Relaxed structures: SrCa3S4

In SrCa3S4, every Ca atom was replaced by Mg or Ba. Each began in the structure of SrCa3S4, and the atoms and the lattice relaxed within its symmetry.

SrCa3S4 (Cmmm), relaxed in PBEsol+D3 (SIESTA):
{"group": "Cmmm", "cell": {"a": 8.053, "b": 11.385, "c": 4.024}, "sites": [["Ca", "2b", 0, 0.5, 0], ["Ca", "4f", 0.25, 0.25, 0.5], ["S", "4h", 0.2405, 0.5, 0.5], ["S", "4i", 0, 0.2546, 0], ["Sr", "2a", 0, 0, 0]]}

SrMg3S4 (Cmmm), relaxed in PBEsol (Quantum ESPRESSO):
{"group": "Cmmm", "cell": {"a": 7.651, "b": 10.772, "c": 3.819}, "sites": [["Mg", "2b", 0, 0.5, 0], ["Mg", "4f", 0.25, 0.25, 0.5], ["S", "4h", 0.2265, 0.5, 0.5], ["S", "4i", 0, 0.2625, 0], ["Sr", "2a", 0, 0, 0]]}

SrMg3S4 (Cmmm), relaxed in BEEF-vdW (VASP):
{"group": "Cmmm", "cell": {"a": 7.76, "b": 10.916, "c": 3.867}, "sites": [["Mg", "2b", 0, 0.5, 0], ["Mg", "4f", 0.25, 0.25, 0.5], ["S", "4h", 0.226, 0.5, 0.5], ["S", "4i", 0, 0.2627, 0], ["Sr", "2a", 0, 0, 0]]}

SrMg3S4 (Cmmm), relaxed in PBEsol+D3 (SIESTA):
{"group": "Cmmm", "cell": {"a": 7.632, "b": 10.751, "c": 3.811}, "sites": [["Mg", "2b", 0, 0.5, 0], ["Mg", "4f", 0.25, 0.25, 0.5], ["S", "4h", 0.227, 0.5, 0.5], ["S", "4i", 0, 0.2621, 0], ["Sr", "2a", 0, 0, 0]]}

SrBa3S4 (Cmmm), relaxed in PBEsol (Quantum ESPRESSO):
{"group": "Cmmm", "cell": {"a": 8.852, "b": 12.513, "c": 4.423}, "sites": [["Ba", "2b", 0, 0.5, 0], ["Ba", "4f", 0.25, 0.25, 0.5], ["S", "4h", 0.2408, 0, 0.5], ["S", "4i", 0, 0.2451, 0], ["Sr", "2a", 0, 0, 0]]}

SrBa3S4 (Cmmm), relaxed in PBEsol+D3 (SIESTA):
{"group": "Cmmm", "cell": {"a": 8.803, "b": 12.445, "c": 4.4}, "sites": [["Ba", "2b", 0, 0.5, 0], ["Ba", "4f", 0.25, 0.25, 0.5], ["S", "4h", 0.2407, 0, 0.5], ["S", "4i", 0, 0.2451, 0], ["Sr", "2a", 0, 0, 0]]}
